Relaxed structures: Hf2TiSe6

The amount of In in Hf2TiSe6 was varied, by putting it in place of one Hf atom in cells of 27 and 18 atoms. In each cell the atoms and the lattice relaxed.

In substituting for Hf in Hf2TiSe6 (C2/m), 16.7% In, relaxed in PBE+D3(BJ) (VASP):
27
Lattice="-2.4472 0 8.3656 -6.7752 -5.482 -0.1217 6.7752 -5.482 0.1217" pbc="T T T"
Ti 0.002 -9.146 0.01
Ti -0.002 -5.482 0
Ti 0.002 -1.818 0.01
Se -4.94 -5.482 0.069
Se 1.811 -7.302 0.177
Se 1.811 -3.662 0.177
Se -0.459 -9.146 2.541
Se -0.474 -5.482 2.534
Se -0.459 -1.818 2.541
Hf -5.329 -5.482 2.682
Hf 1.433 -7.306 2.796
Hf 1.433 -3.658 2.796
Se -3.418 -7.317 2.937
Se 3.339 -5.482 2.919
Se -3.418 -3.647 2.937
Se -5.785 -5.482 5.316
Se 0.921 -7.379 5.409
Se 0.921 -3.585 5.409
Hf -3.883 -7.328 5.58
In 2.878 -5.482 5.634
Hf -3.883 -3.636 5.58
Se -1.992 -5.482 5.845
Se -1.939 -9.083 5.871
Se -1.939 -1.881 5.871
Se -4.272 -7.316 8.192
Se -4.272 -3.648 8.192
Se 2.548 -5.482 8.361

In substituting for Hf in Hf2TiSe6 (C2/m), 25% In, relaxed in PBE+D3(BJ) (VASP):
18
Lattice="-6.7783 1.8233 -0.1418 0.007 7.3191 0.0009 2.4275 3.6609 -8.3757" pbc="T T T"
Ti -4.338 10.982 -8.49
Se -2.537 5.474 -8.342
Se -2.53 9.157 -8.331
Se -4.793 7.32 -5.954
Se -4.798 10.968 -5.977
Hf -2.896 5.49 -5.704
Hf -2.891 9.137 -5.718
Se -0.996 7.309 -5.588
Se -0.98 3.656 -5.444
Se -3.413 5.412 -3.099
Se -3.388 9.209 -3.093
Hf -1.437 3.663 -2.797
In -1.467 7.316 -2.844
Se 0.499 1.883 -2.489
Se 0.48 5.453 -2.499
Se -1.819 3.657 -0.18
Se -1.78 7.325 -0.098
Ti -0.012 1.817 -0.002
